Crystal record: Ag9In2Bi (P2/m)

This crystal was derived from Ag9In2Sn (Cmmm; itself made from Ag3In by substitution) by replacing Sn by Bi.

The geometry is from PBEsol (420 eV cutoff) under symmetry constraints. Values from r2SCAN follow a separate relaxation.

Computing times, on virtual CPUs of a shared Intel Xeon (Granite Rapids) server
Method | k-points | One run
PBEsol | 6×8×4 | 3.6 min on 2 CPUs
r2SCAN | 6×8×4 | 2.2 min on 2 CPUs
One run is the wall time to compute the 12-atom cell from scratch, at fixed geometry with those k-points, plus any analysis of its bands, orbitals and charges, which differs between methods.

The density of states is a broadened average over interpolated bands, and can be 20% or more from the value at the Fermi level itself.

Method | Formation energy (eV/atom) | Volume per atom (Å³) | Density of states within 0.4 eV of E_F (states/eV per atom)
PBEsol | −0.016 | 18.40 | 0.28
r2SCAN | 0.008 | 19.07 | 0.27

It has no band gap in PBEsol.

The machine-learned potential MACE-MPA-0 relaxes the crystal into a higher symmetry, or very nearly so.

The crystal is monoclinic (P2/m). Its primitive cell in POSCAR format:
Ag9In2Bi
1.0
5.9411 -0.028 0
0 0 4.156
-2.9285 -8.9267 0
Ag In Bi
9 2 1
Direct
0.8306 0.5 0.1759
0.1705 0 0.3415
0 0.5 0.5
0.5 0.5 0.5
0.8295 0 0.6585
0.6557 0.5 0.8241
0.1694 0.5 0.8241
0.5 0 0
0.3443 0.5 0.1759
0.6667 0 0.3343
0.3333 0 0.6657
0 0 0